Relaxed structures: HfIrRhNi

One point defect at a time was put into HfIrRhNi: Rh-on-Ni antisite; Ni-on-Ir antisite. The perfect cell has 32 atoms. Its lattice was held, and the atoms relaxed.

HfIrRhNi (Pmmm), relaxed in PBEsol:
{"group": "Pmmm", "cell": {"a": 3.765, "b": 3.871, "c": 3.896}, "sites": [["Hf", "1a", 0, 0, 0], ["Ir", "1d", 0.5, 0, 0.5], ["Ni", "1g", 0, 0.5, 0.5], ["Rh", "1f", 0.5, 0.5, 0]]}

HfIrRhNi (Pmmm), relaxed in r2SCAN+rVV10:
{"group": "Pmmm", "cell": {"a": 3.75, "b": 3.889, "c": 3.912}, "sites": [["Hf", "1a", 0, 0, 0], ["Ir", "1d", 0.5, 0, 0.5], ["Ni", "1g", 0, 0.5, 0.5], ["Rh", "1f", 0.5, 0.5, 0]]}

A neutral Rh-on-Ni antisite in HfIrRhNi (Pmmm), 32-atom cell, relaxed in r2SCAN:
{"group": "Fmmm", "cell": {"a": 7.849, "b": 15.044, "c": 15.617}, "sites": [["Hf", "16j", 0.25, 0.25, 0.1253], ["Hf", "16n", 0.2498, 0, 0.125], ["Ir", "16m", 0, 0.1252, 0.125], ["Ir", "16m", 0, 0.1263, 0.3734], ["Ni", "4a", 0, 0, 0], ["Ni", "8c", 0, 0.25, 0.25], ["Ni", "8h", 0, 0.2494, 0.5], ["Ni", "8i", 0, 0, 0.2499], ["Rh", "4b", 0, 0, 0.5], ["Rh", "16k", 0.25, 0.125, 0.25], ["Rh", "16o", 0.2474, 0.1264, 0]]}

A neutral Rh-on-Ni antisite in HfIrRhNi (Pmmm), 32-atom cell, relaxed in PBEsol:
{"group": "Fmmm", "cell": {"a": 7.793, "b": 15.062, "c": 15.484}, "sites": [["Hf", "16j", 0.25, 0.25, 0.1252], ["Hf", "16n", 0.2494, 0, 0.1251], ["Ir", "16m", 0, 0.1253, 0.125], ["Ir", "16m", 0, 0.1261, 0.3735], ["Ni", "4a", 0, 0, 0], ["Ni", "8c", 0, 0.25, 0.25], ["Ni", "8h", 0, 0.2494, 0.5], ["Ni", "8i", 0, 0, 0.25], ["Rh", "4b", 0, 0, 0.5], ["Rh", "16k", 0.25, 0.1251, 0.25], ["Rh", "16o", 0.2475, 0.1261, 0]]}

A neutral Rh-on-Ni antisite in HfIrRhNi (Pmmm), 32-atom cell, relaxed in r2SCAN+rVV10:
{"group": "Fmmm", "cell": {"a": 7.824, "b": 15.001, "c": 15.556}, "sites": [["Hf", "16j", 0.25, 0.25, 0.1253], ["Hf", "16n", 0.2497, 0, 0.125], ["Ir", "16m", 0, 0.1252, 0.125], ["Ir", "16m", 0, 0.1263, 0.3734], ["Ni", "4a", 0, 0, 0], ["Ni", "8c", 0, 0.25, 0.25], ["Ni", "8h", 0, 0.2493, 0.5], ["Ni", "8i", 0, 0, 0.25], ["Rh", "4b", 0, 0, 0.5], ["Rh", "16k", 0.25, 0.125, 0.25], ["Rh", "16o", 0.2474, 0.1264, 0]]}

A neutral Ni-on-Ir antisite in HfIrRhNi (Pmmm), 32-atom cell, relaxed in r2SCAN:
{"group": "Fmmm", "cell": {"a": 7.849, "b": 15.044, "c": 15.617}, "sites": [["Hf", "16k", 0.25, 0.1248, 0.25], ["Hf", "16o", 0.2474, 0.1242, 0], ["Ir", "4b", 0, 0, 0.5], ["Ir", "8c", 0, 0.25, 0.25], ["Ir", "8h", 0, 0.2492, 0.5], ["Ir", "8i", 0, 0, 0.2504], ["Ni", "4a", 0, 0, 0], ["Ni", "16m", 0, 0.1247, 0.3752], ["Ni", "16m", 0, 0.1252, 0.1256], ["Rh", "16j", 0.25, 0.25, 0.1247], ["Rh", "16n", 0.2456, 0, 0.1236]]}

A neutral Ni-on-Ir antisite in HfIrRhNi (Pmmm), 32-atom cell, relaxed in PBEsol:
{"group": "Fmmm", "cell": {"a": 7.793, "b": 15.062, "c": 15.484}, "sites": [["Hf", "16k", 0.25, 0.1248, 0.25], ["Hf", "16o", 0.2471, 0.1241, 0], ["Ir", "4b", 0, 0, 0.5], ["Ir", "8c", 0, 0.25, 0.25], ["Ir", "8h", 0, 0.2491, 0.5], ["Ir", "8i", 0, 0, 0.2503], ["Ni", "4a", 0, 0, 0], ["Ni", "16m", 0, 0.1247, 0.3752], ["Ni", "16m", 0, 0.1251, 0.1256], ["Rh", "16j", 0.25, 0.25, 0.1246], ["Rh", "16n", 0.246, 0, 0.1238]]}

A neutral Ni-on-Ir antisite in HfIrRhNi (Pmmm), 32-atom cell, relaxed in r2SCAN+rVV10:
{"group": "Fmmm", "cell": {"a": 7.824, "b": 15.001, "c": 15.556}, "sites": [["Hf", "16k", 0.25, 0.1248, 0.25], ["Hf", "16o", 0.2472, 0.1241, 0], ["Ir", "4b", 0, 0, 0.5], ["Ir", "8c", 0, 0.25, 0.25], ["Ir", "8h", 0, 0.2491, 0.5], ["Ir", "8i", 0, 0, 0.2504], ["Ni", "4a", 0, 0, 0], ["Ni", "16m", 0, 0.1247, 0.3752], ["Ni", "16m", 0, 0.1251, 0.1255], ["Rh", "16j", 0.25, 0.25, 0.1247], ["Rh", "16n", 0.2455, 0, 0.1236]]}
